Computed properties of TaNb2HfC3 (R3m)

TaNb2HfC3 was derived from TaNb2VC3 (R3m; itself made from Nb4C3 by substitution) by replacing V by Hf.

How was it computed?
The geometry is from PBE (420 eV cutoff) under symmetry constraints. Values from the machine-learned potential MACE-MPA-0 follow a separate relaxation.

Computing times, on virtual CPUs of a shared Intel Xeon (Granite Rapids) server
Method | k-points | One run
PBE | 12×12×12 | 4 min on 1 CPU
r2SCAN+SOC | 12×12×12 | 8.6 min on 2 CPUs
MACE-MPA-0 | n/a | under 1 s on 1 CPU
One run is the wall time to compute the 7-atom cell from scratch, at fixed geometry with those k-points, plus any analysis of its bands, orbitals and charges, which differs between methods.

The density of states is a broadened average over interpolated bands, and can be 20% or more from the value at the Fermi level itself. The formation energy's elemental references include diamond-cubic C.

Where are the atoms?
data_TaNb2HfC3
_symmetry_space_group_name_H-M 'R3m'
_symmetry_Int_Tables_number 160
_cell_length_a 3.171
_cell_length_b 3.171
_cell_length_c 31.064
_cell_angle_alpha 90
_cell_angle_beta 90
_cell_angle_gamma 120
loop_
_atom_site_label
_atom_site_fract_x
_atom_site_fract_y
_atom_site_fract_z
C1 0 0 0.2484
C2 0 0 0.9997
C3 0 0 0.7493
Hf1 0 0 0.1255
Nb1 0 0 0.6238
Nb2 0 0 0.8775
Ta1 0 0 0.3758

What does the calculation predict?
Formation energy (eV/atom): PBE gives −0.652, MACE-MPA-0 gives −0.635
Volume per atom (Å³): PBE gives 12.88, MACE-MPA-0 gives 12.87
Density of states at E_F (states/eV per atom): PBE gives 0.46

It has no band gap in PBE, and the states at the Fermi level are mainly Nb d and Hf d.

What is known of its stability?
At 0 K, MACE-MPA-0 finds almost no stiffness against one strain.